Relaxed structures: Al6N5P

One point defect at a time was put into Al6N5P: N vacancy (site 1 of 5); N vacancy (site 5 of 5); H interstitial. The perfect cell has 36 atoms. Its lattice was held, and the atoms relaxed.

A neutral N vacancy (site 1 of 5) in Al6N5P (P3m1), 36-atom cell, relaxed in PBEsol:
{"group": "P31m", "cell": {"a": 5.549, "c": 15.86}, "sites": [["Al", "1a", 0, 0, 0.0142], ["Al", "1a", 0, 0, 0.3264], ["Al", "1a", 0, 0, 0.6356], ["Al", "2b", "1/3", "2/3", 0.017], ["Al", "2b", "1/3", "2/3", 0.3263], ["Al", "2b", "1/3", "2/3", 0.6355], ["Al", "3c", 0, 0.6634, 0.8627], ["Al", "3c", 0, 0.6664, 0.481], ["Al", "3c", 0, 0.6678, 0.1718], ["N", "1a", 0, 0, 0.2068], ["N", "1a", 0, 0, 0.5159], ["N", "2b", "1/3", "2/3", 0.2062], ["N", "2b", "1/3", "2/3", 0.5153], ["N", "2b", "1/3", "2/3", 0.8976], ["N", "3c", 0, 0.6668, 0.3611], ["N", "3c", 0, 0.6676, 0.0516], ["P", "3c", 0, 0.6668, 0.7146]]}

A neutral N vacancy (site 5 of 5) in Al6N5P (P3m1), 36-atom cell, relaxed in PBEsol:
{"group": "P31m", "cell": {"a": 5.549, "c": 15.86}, "sites": [["Al", "1a", 0, 0, 0.0176], ["Al", "1a", 0, 0, 0.3179], ["Al", "1a", 0, 0, 0.6365], ["Al", "2b", "1/3", "2/3", 0.0188], ["Al", "2b", "1/3", "2/3", 0.3254], ["Al", "2b", "1/3", "2/3", 0.6352], ["Al", "3c", 0, 0.6645, 0.1734], ["Al", "3c", 0, 0.6664, 0.8635], ["Al", "3c", 0, 0.6688, 0.4801], ["N", "1a", 0, 0, 0.517], ["N", "1a", 0, 0, 0.8971], ["N", "2b", "1/3", "2/3", 0.2062], ["N", "2b", "1/3", "2/3", 0.5154], ["N", "2b", "1/3", "2/3", 0.8979], ["N", "3c", 0, 0.6681, 0.3602], ["N", "3c", 0, 0.6687, 0.0525], ["P", "3c", 0, 0.6655, 0.7134]]}

A neutral H interstitial in Al6N5P (P3m1), 36-atom cell, relaxed in PBEsol:
37
Lattice="-4.8054 2.7744 0 4.8054 2.7744 0 0 0 -15.8605" pbc="T T T"
N -0.047 3.557 -14.312
N -3.211 3.673 -14.262
N 3.093 3.687 -14.301
Al -0.071 5.469 -14.053
Al -1.651 2.72 -13.668
Al 1.559 2.73 -13.67
H 0.629 1.03 -11.77
P -0.182 5.358 -11.807
P -1.639 2.794 -11.153
P 1.633 2.747 -11.134
Al -1.374 0.844 -9.971
Al 0.029 3.903 -9.984
Al 1.378 0.803 -9.897
N -1.617 0.945 -8.066
N 0.018 3.672 -8.083
N -3.136 3.723 -8.007
Al -4.788 2.781 -7.6
Al -1.574 2.774 -7.535
Al 1.622 2.783 -7.539
N -0.002 5.533 -5.689
N -1.588 2.758 -5.632
N 1.603 2.772 -5.635
Al -3.212 3.68 -5.165
Al 0.003 3.701 -5.136
Al 3.218 3.678 -5.142
N -3.234 3.664 -3.258
N -0.014 3.689 -3.234
N 3.204 3.663 -3.239
Al -1.624 2.749 -2.764
Al 1.587 2.74 -2.763
Al -0.013 5.523 -2.69
N -1.643 2.737 -0.877
N 1.572 2.725 -0.875
N -0.032 5.507 -0.745
Al -0.033 3.593 -0.339
Al -3.195 3.683 -0.308
Al 3.12 3.688 -0.334
